Computed properties of TlNbSi2 (P21)

This crystal was modelled from GaNbSi2 (P21; itself made from RuGe by substitution) by replacing Ga by Tl.

How was it computed?
The geometry is from PBEsol (VASP, 450 eV cutoff) under symmetry constraints.

Computing times, on virtual CPUs of a shared server
Method | k-points | One run
PBEsol (VASP) | 7×7×7 | 3.1 min on 2 CPUs
r2SCAN (VASP) | 7×7×7 | 3.3 min on 8 CPUs
One run is the wall time to compute the 8-atom cell from scratch, at fixed geometry with those k-points, plus any analysis of its bands, orbitals and charges, which differs between methods.

An atom moved by 1.4 Å as the cell relaxed, so its bonds may not be those that it was built with. The cell's proportions changed by 28% as it relaxed. The density of states is a broadened average over interpolated bands, and can be 20% or more from the value at the Fermi level itself.

What does the calculation predict?
Property | PBEsol
Formation energy (eV/atom) | 0.047
Volume per atom (Å³) | 18.87
Density of states at E_F (states/eV per atom) | 0.35

It has no band gap in PBEsol, and the states at the Fermi level are mainly Nb d. The machine-learned potential PET-MAD-S 1.6 has no result, as it relaxes the crystal to another structure.

What is known of its stability?
In PBEsol it is unstable against its elements.

Where are the atoms?
The crystal is monoclinic (P21). Its primitive cell in fractional coordinates:
a, b, c = 6.196, 4.934, 5.023 Å; α, β, γ = 90°, 79.48°, 90°
Si 0.3751 0.1544 0.6278
Si 0.2891 0.8523 0.2458
Si 0.6249 0.6544 0.3722
Si 0.7109 0.3523 0.7542
Tl 0.1078 0.6408 0.7709
Tl 0.8922 0.1408 0.2291
Nb 0.365 0.3526 0.1438
Nb 0.635 0.8526 0.8562